Relaxed structures: TaRh3

In TaRh3, a fraction x of the Rh atoms was replaced by Ru. Every composition used one cell of 8 atoms with 6 of these sites, and the atoms and the lattice relaxed.

TaRh3 (P63/mmc), relaxed in rVV10 (our DFT code):
{"group": "P6_3/mmc", "cell": {"a": 5.581, "c": 4.476}, "sites": [["Rh", "6h", 0.1645, 0.329, 0.75], ["Ta", "2c", "1/3", "2/3", 0.25]]}

TaRh3 (P63/mmc), relaxed in SOGGA (VASP):
{"group": "P6_3/mmc", "cell": {"a": 5.455, "c": 4.379}, "sites": [["Rh", "6h", 0.164, 0.3279, 0.75], ["Ta", "2c", "1/3", "2/3", 0.25]]}

TaRh3 (P63/mmc), relaxed in HSEsol (our DFT code):
{"group": "P6_3/mmc", "cell": {"a": 5.439, "c": 4.356}, "sites": [["Rh", "6h", 0.1638, 0.3276, 0.75], ["Ta", "2c", "1/3", "2/3", 0.25]]}

TaRuRh2 (Cmcm), relaxed in PBEsol (VASP):
{"group": "Cmcm", "cell": {"a": 5.446, "b": 9.55, "c": 4.384}, "sites": [["Rh", "8g", 0.2451, 0.0827, 0.25], ["Ru", "4c", 0, 0.165, 0.75], ["Ta", "4c", 0, 0.3325, 0.25]]}

TaRuRh2 (Cmcm), relaxed in rVV10 (our DFT code):
{"group": "Cmcm", "cell": {"a": 5.553, "b": 9.745, "c": 4.467}, "sites": [["Rh", "8g", 0.2458, 0.0828, 0.25], ["Ru", "4c", 0, 0.1655, 0.75], ["Ta", "4c", 0, 0.3322, 0.25]]}

TaRuRh2 (Cmcm), relaxed in SOGGA (VASP):
{"group": "Cmcm", "cell": {"a": 5.431, "b": 9.517, "c": 4.376}, "sites": [["Rh", "8g", 0.245, 0.0826, 0.25], ["Ru", "4c", 0, 0.1648, 0.75], ["Ta", "4c", 0, 0.3326, 0.25]]}

TaRuRh2 (Cmcm), relaxed in HSE06 (our DFT code):
{"group": "Cmcm", "cell": {"a": 5.437, "b": 9.573, "c": 4.386}, "sites": [["Rh", "8g", 0.2455, 0.083, 0.25], ["Ru", "4c", 0, 0.1644, 0.75], ["Ta", "4c", 0, 0.3319, 0.25]]}

TaRuRh2 (Cmcm), relaxed in HSEsol (our DFT code):
{"group": "Cmcm", "cell": {"a": 5.399, "b": 9.502, "c": 4.359}, "sites": [["Rh", "8g", 0.2454, 0.0829, 0.25], ["Ru", "4c", 0, 0.1643, 0.75], ["Ta", "4c", 0, 0.3322, 0.25]]}

Ta2Ru3Rh3 (Pm), relaxed in PBEsol (VASP):
{"group": "Pm", "cell": {"a": 5.475, "b": 4.375, "c": 5.498, "beta": 119.83}, "sites": [["Rh", "1a", 0.3286, 0, 0.1674], ["Rh", "1a", 0.8379, 0, 0.1672], ["Rh", "1b", 0.1648, 0.5, 0.8365], ["Ru", "1a", 0.831, 0, 0.6708], ["Ru", "1b", 0.1682, 0.5, 0.3307], ["Ru", "1b", 0.6691, 0.5, 0.8281], ["Ta", "1a", 0.3328, 0, 0.6654], ["Ta", "1b", 0.6675, 0.5, 0.3339]]}

Ta2Ru3Rh3 (Pm), relaxed in rVV10 (our DFT code):
{"group": "Pm", "cell": {"a": 5.58, "b": 4.456, "c": 5.606, "beta": 119.74}, "sites": [["Rh", "1a", 0.3295, 0, 0.1672], ["Rh", "1a", 0.8372, 0, 0.1673], ["Rh", "1b", 0.1653, 0.5, 0.8362], ["Ru", "1a", 0.8308, 0, 0.6692], ["Ru", "1b", 0.1679, 0.5, 0.3315], ["Ru", "1b", 0.6682, 0.5, 0.8284], ["Ta", "1a", 0.3333, 0, 0.665], ["Ta", "1b", 0.6678, 0.5, 0.335]]}

Ta2Ru3Rh3 (Pm), relaxed in SOGGA (VASP):
{"group": "Pm", "cell": {"a": 5.459, "b": 4.366, "c": 5.481, "beta": 119.87}, "sites": [["Rh", "1a", 0.3284, 0, 0.1674], ["Rh", "1a", 0.838, 0, 0.1672], ["Rh", "1b", 0.1647, 0.5, 0.8365], ["Ru", "1a", 0.8311, 0, 0.6711], ["Ru", "1b", 0.1682, 0.5, 0.3304], ["Ru", "1b", 0.6694, 0.5, 0.8283], ["Ta", "1a", 0.3327, 0, 0.6656], ["Ta", "1b", 0.6675, 0.5, 0.3335]]}

Ta2Ru3Rh3 (Pm), relaxed in HSE06 (our DFT code):
{"group": "Pm", "cell": {"a": 5.471, "b": 4.359, "c": 5.507, "beta": 119.42}, "sites": [["Rh", "1a", 0.331, 0, 0.167], ["Rh", "1a", 0.8371, 0, 0.1676], ["Rh", "1b", 0.1652, 0.5, 0.8366], ["Ru", "1a", 0.831, 0, 0.6677], ["Ru", "1b", 0.1661, 0.5, 0.3296], ["Ru", "1b", 0.6661, 0.5, 0.8288], ["Ta", "1a", 0.335, 0, 0.6648], ["Ta", "1b", 0.6686, 0.5, 0.3379]]}

Ta2Ru3Rh3 (Pm), relaxed in HSEsol (our DFT code):
{"group": "Pm", "cell": {"a": 5.434, "b": 4.333, "c": 5.468, "beta": 119.45}, "sites": [["Rh", "1a", 0.3307, 0, 0.1668], ["Rh", "1a", 0.8374, 0, 0.1673], ["Rh", "1b", 0.1648, 0.5, 0.8368], ["Ru", "1a", 0.8313, 0, 0.6677], ["Ru", "1b", 0.166, 0.5, 0.3296], ["Ru", "1b", 0.6664, 0.5, 0.8293], ["Ta", "1a", 0.3351, 0, 0.6652], ["Ta", "1b", 0.6683, 0.5, 0.3373]]}

Ta2Ru5Rh (Amm2), relaxed in PBEsol (VASP):
{"group": "Amm2", "cell": {"a": 4.348, "b": 5.501, "c": 9.58}, "sites": [["Rh", "2b", 0.5, 0, 0.1646], ["Ru", "2a", 0, 0, 0.8343], ["Ru", "4d", 0, 0.2475, 0.58], ["Ru", "4e", 0.5, 0.2468, 0.4208], ["Ta", "2a", 0, 0, 0.3304], ["Ta", "2b", 0.5, 0, 0.6692]]}

Ta2Ru5Rh (Amm2), relaxed in rVV10 (our DFT code):
{"group": "Amm2", "cell": {"a": 4.43, "b": 5.609, "c": 9.756}, "sites": [["Rh", "2a", 0, 0, 0.1653], ["Ru", "2b", 0.5, 0, 0.8336], ["Ru", "4d", 0, 0.2468, 0.4203], ["Ru", "4e", 0.5, 0.2477, 0.5804], ["Ta", "2a", 0, 0, 0.6684], ["Ta", "2b", 0.5, 0, 0.3313]]}

Ta2Ru5Rh (Amm2), relaxed in SOGGA (VASP):
{"group": "Amm2", "cell": {"a": 4.341, "b": 5.482, "c": 9.552}, "sites": [["Rh", "2b", 0.5, 0, 0.1645], ["Ru", "2a", 0, 0, 0.8343], ["Ru", "4d", 0, 0.2477, 0.5799], ["Ru", "4e", 0.5, 0.2471, 0.4209], ["Ta", "2a", 0, 0, 0.3302], ["Ta", "2b", 0.5, 0, 0.6693]]}

Ta2Ru5Rh (Amm2), relaxed in HSE06 (our DFT code):
{"group": "Amm2", "cell": {"a": 4.329, "b": 5.547, "c": 9.548}, "sites": [["Rh", "2b", 0.5, 0, 0.8348], ["Ru", "2a", 0, 0, 0.166], ["Ru", "4d", 0, 0.2492, 0.418], ["Ru", "4e", 0.5, 0.2472, 0.5817], ["Ta", "2a", 0, 0, 0.6651], ["Ta", "2b", 0.5, 0, 0.3349]]}

Ta2Ru5Rh (Amm2), relaxed in HSEsol (our DFT code):
{"group": "Amm2", "cell": {"a": 4.301, "b": 5.508, "c": 9.487}, "sites": [["Rh", "2a", 0, 0, 0.8348], ["Ru", "2b", 0.5, 0, 0.1659], ["Ru", "4d", 0, 0.2474, 0.5815], ["Ru", "4e", 0.5, 0.2494, 0.418], ["Ta", "2a", 0, 0, 0.3347], ["Ta", "2b", 0.5, 0, 0.6655]]}

TaRu3 (P63/mmc), relaxed in r2SCAN (our DFT code):
{"group": "P6_3/mmc", "cell": {"a": 5.556, "c": 4.348}, "sites": [["Ru", "6h", 0.1663, 0.3327, 0.75], ["Ta", "2c", "1/3", "2/3", 0.25]]}

TaRu3 (P63/mmc), relaxed in rVV10 (our DFT code):
{"group": "P6_3/mmc", "cell": {"a": 5.629, "c": 4.42}, "sites": [["Ru", "6h", 0.1663, 0.3327, 0.75], ["Ta", "2c", "1/3", "2/3", 0.25]]}

TaRu3 (P63/mmc), relaxed in SOGGA (VASP):
{"group": "P6_3/mmc", "cell": {"a": 5.507, "c": 4.332}, "sites": [["Ru", "6h", 0.1658, 0.3316, 0.75], ["Ta", "2c", "1/3", "2/3", 0.25]]}

TaRu3 (P63/mmc), relaxed in HSE06 (our DFT code):
{"group": "P6_3/mmc", "cell": {"a": 5.541, "c": 4.311}, "sites": [["Ru", "6h", 0.1664, 0.3328, 0.75], ["Ta", "2c", "1/3", "2/3", 0.25]]}

TaRu3 (P63/mmc), relaxed in HSEsol (our DFT code):
{"group": "P6_3/mmc", "cell": {"a": 5.504, "c": 4.285}, "sites": [["Ru", "6h", 0.1662, 0.3325, 0.75], ["Ta", "2c", "1/3", "2/3", 0.25]]}
